Ca4PdAu3Al4Ge4 (R3m)

This crystal was derived from CaPdGaGe (R3m) by replacing Ga by Al, then replacing 75% of the Pd by Au in an ordered pattern.

r2SCAN: meta-GGA DFT (VASP), gave the structure
PBEsol: plane-wave DFT (GPAW), relaxed for itself
PET-MAD-S 1.6: machine-learned potential, relaxed for itself

Computing times, on virtual CPUs of a shared AMD EPYC server
Method | k-points | One run
r2SCAN (VASP) | 5×5×5 | not given
r2SCAN (GPAW) | 5×5×5 | 28 min on 8 CPUs
PBEsol (GPAW) | 5×5×5 | 4.4 min on 6 CPUs
PET-MAD-S 1.6 | n/a | under 1 s on 1 CPU
One run is the wall time to compute the 16-atom cell from scratch, at fixed geometry with those k-points, plus any analysis of its bands, orbitals and charges, which differs between methods.

The density of states is a broadened average over interpolated bands, and can be 20% or more from the value at the Fermi level itself.

data_Ca4PdAu3Al4Ge4
_symmetry_space_group_name_H-M 'R3m'
_symmetry_Int_Tables_number 160
_cell_length_a 8.59
_cell_length_b 8.59
_cell_length_c 16.036
_cell_angle_alpha 90
_cell_angle_beta 90
_cell_angle_gamma 120
loop_
_atom_site_label
_atom_site_fract_x
_atom_site_fract_y
_atom_site_fract_z
Ca1 0.3327 0.1664 0.1625
Ca2 0 0 0.4979
Al1 0.164 0.3279 0.3017
Al2 0 0 0.973
Ge1 0.1683 0.3365 0.0462
Ge2 0 0 0.7119
Au1 0.001 0.5005 0.2906
Pd1 0 0 0.3062

Method | Formation energy (eV/atom) | Volume per atom (Å³) | Bulk modulus (GPa) | Density of states within 0.4 eV of E_F (states/eV per atom)
r2SCAN | −0.574 | 21.35 | n/a | 0.24
PBEsol | −0.548 | 21.03 | n/a | 0.28
PET-MAD-S 1.6 | −0.571 | 21.44 | 67 | n/a

It has no band gap in r2SCAN. r2SCAN-L in the program VASP has no result, as it failed a test of convergence.

At 0 K, PET-MAD-S 1.6 finds no imaginary vibration at the zone centre. Its r2SCAN energy of mixing from CaPdAlGe and CaAuAlGe in the R3m structure is −7 meV/atom.